Computed properties of Te2S (C2)

Te2S was derived from Se (P3121) by replacing Se by S, then replacing 66.7% of the S by Te in an ordered pattern.

The geometry is from PBE+D3(BJ) (VASP, 370 eV cutoff) under symmetry constraints. Single-point runs followed with rSCAN (VASP).

Computing times, on virtual CPUs of a shared server
Method | k-points | One run
PBE+D3(BJ) (VASP) | 8×8×7 | 50 s on 1 CPU
rSCAN (VASP) | 8×8×7 | 2.7 min on 1 CPU
One run is the wall time to compute the 3-atom cell from scratch, at fixed geometry with those k-points, plus any analysis of its bands, orbitals and charges, which differs between methods.

The cell's proportions changed by 31% as it relaxed. Spin-orbit coupling is left out of the properties listed below, though the crystal holds Te. The formation energy's elemental references include the S8 molecule. In PBE+D3(BJ), the valence edge lies off the points of symmetry and was only roughly located, which at times puts the hole mass 10% or more off. A review of the runs doubts the volume per atom, formation energy, bulk modulus and shear modulus from MACE-MPA-0+D3(BJ), as this method may have relaxed the cell to another structure than the given one.

The crystal is monoclinic (C2). Its primitive cell in fractional coordinates:
a, b, c = 4.247, 4.139, 5.484 Å; α, β, γ = 89.12°, 90°, 120.87°
Te 0.9762 0.7076 0.3214
Te 0.2687 0.2924 0.6786
S 0.7551 0 0

Property | PBE+D3(BJ) | rSCAN
Band gap (eV) | 0.49 | 0.67
Formation energy (eV/atom) | −0.032 | n/a
Volume per atom (Å³) | 27.58 | n/a
Bulk modulus (GPa) | 33 | n/a
Harmonic-mean hole mass (m_e) | 0.18 | n/a
Shear modulus (GPa) | 21 | n/a

In PBE+D3(BJ) the gap is nearly direct; the valence edge is mainly S p and Te p; the conduction edge is mainly Te p.

At 0 K, PBE+D3(BJ) finds no imaginary vibration at the zone centre. The machine-learned potential MACE-MPA-0+D3(BJ) relaxes the crystal into a higher symmetry, or very nearly so.